Crystal record: TaMoN2Br2 (P-6m2)

This crystal was built from TaMoN2I2 (P-6m2; itself made from MoS2 by substitution) by replacing I by Br.

GPAW relaxed the cell in PBE+D3(BJ), with GPAW's PBE PAW data sets, plane waves to 850 eV, Gaussian smearing of 0.1 eV, D3(BJ) dispersion. That geometry also served for r2SCAN (VASP).

Computing times, on virtual CPUs of a shared Intel Xeon (Granite Rapids) server
Method | k-points | One run
PBE+D3(BJ) (GPAW) | 13×13×3 | 2.6 min on 2 CPUs
r2SCAN (VASP) | 13×13×3 | not given
One run is the wall time to compute the 6-atom cell from scratch, at fixed geometry with those k-points, plus any analysis of its bands, orbitals and charges, which differs between methods.

A machine-learned potential finds that this structure, once disturbed, distorts and gains at least 236 meV per atom. The density of states is a broadened average over interpolated bands, and can be 20% or more from the value at the Fermi level itself. The formation energy's elemental references include the Br2 molecule.

data_TaMoN2Br2
_symmetry_space_group_name_H-M 'P-6m2'
_symmetry_Int_Tables_number 187
_cell_length_a 3.13
_cell_length_b 3.13
_cell_length_c 10.927
_cell_angle_alpha 90
_cell_angle_beta 90
_cell_angle_gamma 120
loop_
_atom_site_label
_atom_site_fract_x
_atom_site_fract_y
_atom_site_fract_z
N1 0.6667 0.3333 0.3975
Mo1 0.6667 0.3333 0
Br1 0.3333 0.6667 0.1734
Ta1 0.3333 0.6667 0.5

Property | Method and value
Formation energy (eV/atom) | PBE+D3(BJ) gives −0.084
Volume per atom (Å³) | PBE+D3(BJ) gives 15.45
Density of states at E_F (states/eV per atom) | PBE+D3(BJ) gives 0.78, r2SCAN gives 0.71

It has no band gap in PBE+D3(BJ), and the states at the Fermi level are mainly Mo d and Ta d.

At 0 K, PBE+D3(BJ) in our DFT code finds it unstable, with imaginary vibration at the zone centre (down to 420i cm⁻¹).